Computed properties of WNbMo4 (P-3m1)

This crystal was modelled from TaNbMo4 (P-3m1) by replacing Ta by W.

Method
Our DFT code relaxed the cell in r2SCAN, with our DFT code's soft PAW datasets, plane waves to 500 eV, Gaussian smearing of 0.1 eV. A copy was also relaxed with the hybrid HSE06 (our DFT code), PBEsol (our DFT code) and the machine-learned potential PET-OMat-S.

Computing times, on virtual CPUs of a shared Intel Xeon server
Method | k-points | One run
r2SCAN (our DFT code) | 9×9×7 | 58 s on 1 CPU
PBEsol (our DFT code) | 9×9×7 | 48 s on 1 CPU
SCAN+rVV10 (VASP) | 9×9×7 | not given
r2SCAN+SOC (our DFT code) | 9×9×7 | 90 s on 1 CPU
HSE06 (our DFT code) | 7×7×6 | 56 s on 4 CPUs
HISS (our DFT code) | 7×7×6 | 61 s on 4 CPUs
PET-OMat-S | n/a | under 1 s on 1 CPU
One run is the wall time to compute the 6-atom cell from scratch, at fixed geometry with those k-points, plus any analysis of its bands, orbitals and charges, which differs between methods.

HSE06 tends to make a metal's bands too wide and its moments too large, so a GGA is often nearer to measurement. The density of states is a broadened average over interpolated bands, and can be 20% or more from the value at the Fermi level itself.

Structure
{"space_group": "P-3m1 (No. 164)", "abc_angstrom": [4.492, 4.492, 5.499], "angles": [90, 90, 120], "sites": [["Nb", "1b", 0, 0, 0.5], ["Mo", "2d", 0.3333, 0.6667, 0.167], ["Mo", "2d", 0.6667, 0.3333, 0.3296], ["W", "1a", 0, 0, 0]]}

Stability
At 0 K, r2SCAN finds no imaginary vibration at the zone centre.

Properties
Property | r2SCAN | HSE06 | PBEsol | PET-OMat-S
Formation energy (eV/atom) | −0.057 | −0.050 | −0.058 | −0.050
Volume per atom (Å³) | 16.02 | 15.83 | 15.71 | 16.22
Bulk modulus (GPa) | n/a | 276 | 270 | 245
Density of states at E_F (states/eV per atom) | 0.49 | 0.43 | 0.52 | n/a
Shear modulus (GPa) | n/a | 130 | 118 | 105
Debye temperature from elasticity (K) | n/a | 444 | 423 | 401
Highest phonon at Γ (cm⁻¹) | 253 | 258 | 252 | 244

It has no band gap in r2SCAN. It has none in HSE06 or HISS either.